Relaxed structures: CoAuCuIn

Films of CoAuCuIn with (110) faces were cut to different thicknesses. Each has the bulk's composition, and bare surfaces. The in-plane lattice was held at the bulk's, and all atoms relaxed.

CoAuCuIn (F-43m), spin-polarized, relaxed in AM05 (SIESTA) (doubtful):
{"group": "F-43m", "cell": {"a": 6.167}, "sites": [["Au", "4b", 0, 0, 0.5], ["Co", "4d", 0.25, 0.25, 0.75], ["Cu", "4c", 0.25, 0.25, 0.25], ["In", "4a", 0, 0, 0]]}

The (110) surface of CoAuCuIn (F-43m), 4.3 Å film, spin-polarized, relaxed in LDA (VASP):
8
Lattice="6.0808 0 0 0 4.2998 0 0 0 15.1499" pbc="T T F"
In 2.923 2.15 6.163
Au 0.076 2.15 6.451
Cu 4.719 0 6.628
Co 1.403 0 6.897
Co 4.443 2.15 8.253
Cu 1.679 2.15 8.522
Au 3.117 0 8.698
In 5.964 0 8.987

The (110) surface of CoAuCuIn (F-43m), 4.3 Å film, spin-polarized, relaxed in AM05 (SIESTA):
8
Lattice="6.167 0 0 0 4.3607 0 0 0 15.1499" pbc="T T F"
In 2.993 2.18 6.106
Au 0.065 2.18 6.427
Cu 4.763 0 6.636
Co 1.429 0 6.87
Co 4.512 2.18 8.28
Cu 1.679 2.18 8.514
Au 3.149 0 8.723
In 6.077 0 9.044

The (110) surface of CoAuCuIn (F-43m), 6.4 Å film, spin-polarized, relaxed in LDA (VASP):
12
Lattice="6.0808 0 0 0 4.2998 0 0 0 17.2998" pbc="T T F"
In 3.007 2.15 6.289
Cu 4.559 0 6.513
Co 1.525 0 6.64
Au 0.026 2.15 6.565
Au 3.057 0 8.65
In 6.035 0 8.65
Cu 1.643 2.15 8.65
Co 4.474 2.15 8.65
Co 1.525 0 10.659
Au 0.026 2.15 10.735
Cu 4.559 0 10.787
In 3.007 2.15 11.011

The (110) surface of CoAuCuIn (F-43m), 6.4 Å film, spin-polarized, relaxed in AM05 (SIESTA) (doubtful):
12
Lattice="6.167 0 0 0 4.3607 0 0 0 17.2998" pbc="T T F"
In 3.05 2.18 6.234
Cu 4.625 0 6.488
Au 0.021 2.18 6.542
Co 1.547 0 6.598
Au 3.098 0 8.65
In 6.136 0 8.65
Cu 1.672 2.18 8.65
Co 4.529 2.18 8.65
Co 1.547 0 10.702
Cu 4.625 0 10.812
Au 0.021 2.18 10.758
In 3.05 2.18 11.065
